Relaxed structures: WMoS2Se2

The amount of Re in WMoS2Se2 was varied, by putting it in place of one Mo atom (site 2 of 2) in cells of 48 and 24 atoms. In each cell the atoms and the lattice relaxed.

Re substituting for Mo (site 2 of 2) in WMoS2Se2 (Pm), 12.5% Re, relaxed in r2SCAN+D3(BJ):
48
Lattice="5.595 6.465 -0.0002 5.595 -6.465 -0.0002 -5.5946 0 -12.7076" pbc="T T T"
S 1.889 -4.849 -11.123
S -0.93 -3.234 -11.145
S 1.862 -1.608 -11.143
S -0.947 0.014 -11.131
S 4.665 0.001 -11.145
S 1.87 1.616 -11.144
S -0.947 3.218 -11.131
S 1.862 4.84 -11.143
Mo 0.931 -3.221 -9.623
Mo -1.87 -1.626 -9.624
Mo 3.725 -1.606 -9.625
Mo 0.932 0.007 -9.623
Mo 6.526 -0.012 -9.623
Re -1.854 1.616 -9.629
Mo 3.735 1.616 -9.624
Mo 0.932 3.226 -9.623
Se 1.883 -4.849 -7.947
Se 4.652 -3.243 -7.939
Se 1.863 -1.608 -7.929
Se -0.943 0.01 -7.939
Se 4.666 0.002 -7.924
Se 1.868 1.616 -7.927
Se 4.666 3.23 -7.924
Se 1.863 4.841 -7.929
Se 0.93 -3.233 -4.82
Se 0.928 0 -4.82
Se 6.525 0.001 -4.82
Se 0.928 3.233 -4.82
S 3.733 -4.849 -4.691
S 3.733 -1.617 -4.692
S 3.733 1.616 -4.694
S 3.733 4.85 -4.692
W 4.629 -3.233 -3.143
W 1.899 -1.616 -3.143
W 7.494 -1.616 -3.143
W -0.966 0.001 -3.142
W 4.629 0.001 -3.145
W 1.9 1.616 -3.144
W 7.495 1.616 -3.142
W 4.629 3.232 -3.145
S 3.734 -4.849 -1.592
S 3.733 -1.616 -1.595
S 3.733 1.616 -1.595
S 3.733 4.848 -1.595
Se 6.525 -3.233 -1.464
Se 0.93 0.001 -1.464
Se 6.523 0 -1.465
Se 6.523 3.233 -1.465

Re substituting for Mo (site 2 of 2) in WMoS2Se2 (Pm), 12.5% Re, relaxed in rVV10:
48
Lattice="5.6823 6.5661 -0.0004 5.6823 -6.5661 -0.0004 -5.6816 0 -12.811" pbc="T T T"
S -0.944 -3.283 -11.251
S 4.738 0 -11.251
S 1.917 -4.925 -11.227
S 1.892 -1.633 -11.248
S -0.96 0.014 -11.238
S 1.901 1.642 -11.248
S -0.96 3.269 -11.238
S 1.892 4.916 -11.248
Mo 0.945 -3.27 -9.708
Mo -1.899 -1.65 -9.71
Mo 3.783 -1.633 -9.71
Mo 0.947 0.007 -9.708
Mo 6.627 -0.013 -9.708
Re -1.883 1.642 -9.715
Mo 3.795 1.642 -9.709
Mo 0.947 3.276 -9.708
Se 1.911 -4.925 -7.998
Se 4.726 -3.292 -7.988
Se 1.893 -1.633 -7.98
Se -0.956 0.009 -7.987
Se 4.738 0.002 -7.974
Se 1.9 1.642 -7.979
Se 4.738 3.281 -7.974
Se 1.893 4.916 -7.98
Se 0.944 -3.284 -4.877
Se 0.942 0 -4.876
Se 6.626 0.001 -4.877
Se 0.942 3.283 -4.876
S 3.792 -4.925 -4.739
S 3.792 -1.642 -4.74
S 3.792 1.642 -4.741
S 3.792 4.925 -4.74
W 4.699 -3.284 -3.166
W 1.931 -1.641 -3.166
W 7.613 -1.642 -3.167
W -0.983 0.001 -3.166
W 4.699 0.001 -3.169
W 1.931 1.642 -3.167
W 7.614 1.642 -3.166
W 4.699 3.282 -3.169
S 3.792 -4.925 -1.592
S 3.792 -1.641 -1.594
S 3.792 1.642 -1.595
S 3.792 4.924 -1.594
Se 6.626 -3.284 -1.455
Se 0.944 0.001 -1.455
Se 6.625 0 -1.455
Se 6.625 3.283 -1.455

Re substituting for Mo (site 2 of 2) in WMoS2Se2 (Pm), 25% Re, relaxed in r2SCAN+D3(BJ):
24
Lattice="5.6024 3.2355 -0.0003 -5.6024 3.2355 0.0003 -0.0006 3.2355 12.6903" pbc="T T T"
S 1.894 1.618 1.598
S -0.948 3.243 1.573
S 4.655 3.228 1.573
S 1.865 4.853 1.551
Mo 0.926 3.267 3.078
Re -1.832 4.853 3.073
Mo 3.708 4.853 3.079
Mo 0.926 6.439 3.078
Se -3.717 4.853 4.744
Se -0.943 3.238 4.768
Se 1.865 4.853 4.783
Se -0.943 6.469 4.768
Se 0.931 3.234 7.876
Se 0.931 6.472 7.876
S -1.864 4.853 8.005
S 3.739 4.853 8.002
W -0.967 3.235 9.551
W -3.7 4.853 9.553
W 1.903 4.853 9.551
W -0.967 6.471 9.551
S -1.863 4.853 11.1
S -1.864 8.089 11.099
Se -4.672 6.472 11.229
Se 0.931 6.47 11.229

Re substituting for Mo (site 2 of 2) in WMoS2Se2 (Pm), 25% Re, relaxed in rVV10:
24
Lattice="5.6854 3.2843 0.0001 -5.6854 3.2843 -0.0001 0.0002 3.2843 12.7905" pbc="T T T"
S 1.891 4.927 1.548
S 1.923 1.642 1.598
S -0.963 3.289 1.563
S 4.722 3.28 1.563
Mo 0.932 3.318 3.095
Re -1.849 4.927 3.087
Mo 3.765 4.927 3.097
Mo 0.932 6.535 3.095
Se -0.957 3.282 4.829
Se -3.774 4.927 4.796
Se 1.89 4.927 4.834
Se -0.957 6.571 4.829
Se 0.946 3.283 7.919
Se 0.946 6.57 7.919
S -1.89 4.927 8.057
S 3.797 4.927 8.055
W -0.982 3.284 9.628
W -3.751 4.927 9.63
W 1.935 4.927 9.629
W -0.982 6.569 9.628
S -1.888 4.927 11.202
S -1.889 8.211 11.202
Se -4.74 6.57 11.34
Se 0.946 6.568 11.341
